Relaxed structures: BiSbSeTe2

Biaxial strain was applied to BiSbSeTe2 in the (001) plane. Positive strain is tensile. Indices refer to the conventional cell of the ordered crystal (Cm). The atoms and the rest of the lattice relaxed, so that the only stress is the imposed one.

BiSbSeTe2 (Cm), -2% biaxial strain in the (001) plane, relaxed in PBE+D3(BJ) (VASP):
{"group": "Cm", "cell": {"a": 19.522, "b": 4.164, "c": 7.467, "beta": 96.72}, "sites": [["Bi", "2a", 0.1025, 0.5, 0.2096], ["Bi", "2a", 0.1053, 0, 0.6987], ["Sb", "2a", 0.3939, 0, 0.8012], ["Sb", "2a", 0.3969, 0.5, 0.2892], ["Se", "2a", 0.1845, 0, 0.3962], ["Se", "2a", 0.32, 0, 0.1053], ["Te", "2a", 0.1957, 0.5, 0.9071], ["Te", "2a", 0.3082, 0.5, 0.5951], ["Te", "2a", 0.4938, 0, 0.5009], ["Te", "2a", 0.4993, 0.5, 0.9968]]}

BiSbSeTe2 (Cm), -1% biaxial strain in the (001) plane, relaxed in PBE+D3(BJ) (VASP):
{"group": "Cm", "cell": {"a": 19.721, "b": 4.206, "c": 7.404, "beta": 97.28}, "sites": [["Bi", "2a", 0.3947, 0.5, 0.3005], ["Bi", "2a", 0.3984, 0, 0.7909], ["Sb", "2a", 0.1022, 0, 0.7102], ["Sb", "2a", 0.1061, 0.5, 0.199], ["Se", "2a", 0.1787, 0.5, 0.8955], ["Se", "2a", 0.317, 0.5, 0.6037], ["Te", "2a", 0.001, 0, 0.0035], ["Te", "2a", 0.0059, 0.5, 0.4988], ["Te", "2a", 0.1912, 0, 0.4057], ["Te", "2a", 0.3049, 0, 0.0922]]}

BiSbSeTe2 (Cm), +1% biaxial strain in the (001) plane, relaxed in PBE+D3(BJ) (VASP):
{"group": "Cm", "cell": {"a": 20.119, "b": 4.291, "c": 7.288, "beta": 98.44}, "sites": [["Bi", "2a", 0.3948, 0.5, 0.2985], ["Bi", "2a", 0.4001, 0, 0.7913], ["Sb", "2a", 0.1003, 0, 0.7096], ["Sb", "2a", 0.1059, 0.5, 0.2], ["Se", "2a", 0.1759, 0.5, 0.8973], ["Se", "2a", 0.32, 0.5, 0.6027], ["Te", "2a", 0.0016, 0, 0.0045], ["Te", "2a", 0.0052, 0.5, 0.4983], ["Te", "2a", 0.1897, 0, 0.4082], ["Te", "2a", 0.3064, 0, 0.0897]]}

BiSbSeTe2 (Cm), +2% biaxial strain in the (001) plane, relaxed in PBE+D3(BJ) (VASP):
{"group": "Cm", "cell": {"a": 20.319, "b": 4.334, "c": 7.235, "beta": 99.08}, "sites": [["Bi", "2a", 0.3948, 0.5, 0.2973], ["Bi", "2a", 0.401, 0, 0.7912], ["Sb", "2a", 0.0993, 0, 0.7095], ["Sb", "2a", 0.1058, 0.5, 0.2008], ["Se", "2a", 0.1744, 0.5, 0.8986], ["Se", "2a", 0.3216, 0.5, 0.6017], ["Te", "2a", 0.0019, 0, 0.005], ["Te", "2a", 0.0049, 0.5, 0.498], ["Te", "2a", 0.1888, 0, 0.41], ["Te", "2a", 0.3073, 0, 0.0878]]}

BiSbSeTe2 (Cm), +2% biaxial strain in the (001) plane, other dimensions held, relaxed in PBE+D3(BJ) (VASP):
{"group": "Cm", "cell": {"a": 20.318, "b": 4.334, "c": 7.346, "beta": 98.0}, "sites": [["Bi", "2a", 0.3958, 0.5, 0.3009], ["Bi", "2a", 0.4011, 0, 0.7928], ["Sb", "2a", 0.0993, 0, 0.7077], ["Sb", "2a", 0.1048, 0.5, 0.1969], ["Se", "2a", 0.1735, 0.5, 0.8946], ["Se", "2a", 0.3226, 0.5, 0.6059], ["Te", "2a", 0.0015, 0, 0.0041], ["Te", "2a", 0.0052, 0.5, 0.4991], ["Te", "2a", 0.1871, 0, 0.4036], ["Te", "2a", 0.309, 0, 0.0944]]}
